Relaxed structures: MnFePt2

In MnFePt2, every Pt atom was replaced by Co or Pd. Each began in the structure of MnFePt2, and the atoms and the lattice relaxed within its symmetry.

MnFePt2 (I-4m2), spin-polarized, relaxed in PBEsol (VASP):
{"group": "I-4m2", "cell": {"a": 3.726, "c": 7.85}, "sites": [["Fe", "2a", 0, 0, 0], ["Mn", "2d", 0, 0.5, 0.75], ["Pt", "2b", 0, 0, 0.5], ["Pt", "2c", 0, 0.5, 0.25]]}

MnFePt2 (I-4m2), spin-polarized, relaxed in r2SCAN+rVV10 (VASP):
{"group": "I-4m2", "cell": {"a": 3.742, "c": 8.141}, "sites": [["Fe", "2a", 0, 0, 0], ["Mn", "2d", 0, 0.5, 0.75], ["Pt", "2b", 0, 0, 0.5], ["Pt", "2c", 0, 0.5, 0.25]]}

MnFePt2 (I-4m2), spin-polarized, relaxed in WC (SIESTA):
{"group": "I-4m2", "cell": {"a": 3.735, "c": 7.948}, "sites": [["Fe", "2a", 0, 0, 0], ["Mn", "2d", 0, 0.5, 0.75], ["Pt", "2b", 0, 0, 0.5], ["Pt", "2c", 0, 0.5, 0.25]]}

MnFePd2 (I-4m2), spin-polarized, relaxed in PBE (Quantum ESPRESSO) (doubtful):
{"group": "I-4m2", "cell": {"a": 3.766, "c": 8.088}, "sites": [["Fe", "2a", 0, 0, 0], ["Mn", "2d", 0, 0.5, 0.75], ["Pd", "2b", 0, 0, 0.5], ["Pd", "2c", 0, 0.5, 0.25]]}

MnFePd2 (I-4m2), spin-polarized, relaxed in PBEsol (VASP):
{"group": "I-4m2", "cell": {"a": 3.709, "c": 7.828}, "sites": [["Fe", "2a", 0, 0, 0], ["Mn", "2d", 0, 0.5, 0.75], ["Pd", "2b", 0, 0, 0.5], ["Pd", "2c", 0, 0.5, 0.25]]}

MnFePd2 (I-4m2), spin-polarized, relaxed in r2SCAN+rVV10 (VASP):
{"group": "I-4m2", "cell": {"a": 3.719, "c": 8.166}, "sites": [["Fe", "2a", 0, 0, 0], ["Mn", "2d", 0, 0.5, 0.75], ["Pd", "2b", 0, 0, 0.5], ["Pd", "2c", 0, 0.5, 0.25]]}

MnFePd2 (I-4m2), spin-polarized, relaxed in WC (SIESTA):
{"group": "I-4m2", "cell": {"a": 3.717, "c": 7.884}, "sites": [["Fe", "2a", 0, 0, 0], ["Mn", "2d", 0, 0.5, 0.75], ["Pd", "2b", 0, 0, 0.5], ["Pd", "2c", 0, 0.5, 0.25]]}

MnFeCo2 (I-4m2), held on the lattice of MnFePt2, spin-polarized, relaxed in PBE (Quantum ESPRESSO):
{"group": "I-4m2", "cell": {"a": 3.78, "c": 8.052}, "sites": [["Co", "2b", 0, 0, 0.5], ["Co", "2c", 0, 0.5, 0.25], ["Fe", "2a", 0, 0, 0], ["Mn", "2d", 0, 0.5, 0.75]]}

MnFeCo2 (I-4m2), held on the lattice of MnFePt2, spin-polarized, relaxed in PBEsol (VASP):
{"group": "I-4m2", "cell": {"a": 3.726, "c": 7.85}, "sites": [["Co", "2b", 0, 0, 0.5], ["Co", "2c", 0, 0.5, 0.25], ["Fe", "2a", 0, 0, 0], ["Mn", "2d", 0, 0.5, 0.75]]}

MnFeCo2 (I-4m2), held on the lattice of MnFePt2, spin-polarized, relaxed in r2SCAN+rVV10 (VASP) (doubtful):
{"group": "I-4m2", "cell": {"a": 3.741, "c": 8.14}, "sites": [["Co", "2b", 0, 0, 0.5], ["Co", "2c", 0, 0.5, 0.25], ["Fe", "2a", 0, 0, 0], ["Mn", "2d", 0, 0.5, 0.75]]}

MnFeCo2 (I-4m2), held on the lattice of MnFePt2, spin-polarized, relaxed in WC (SIESTA):
{"group": "I-4m2", "cell": {"a": 3.735, "c": 7.948}, "sites": [["Co", "2b", 0, 0, 0.5], ["Co", "2c", 0, 0.5, 0.25], ["Fe", "2a", 0, 0, 0], ["Mn", "2d", 0, 0.5, 0.75]]}
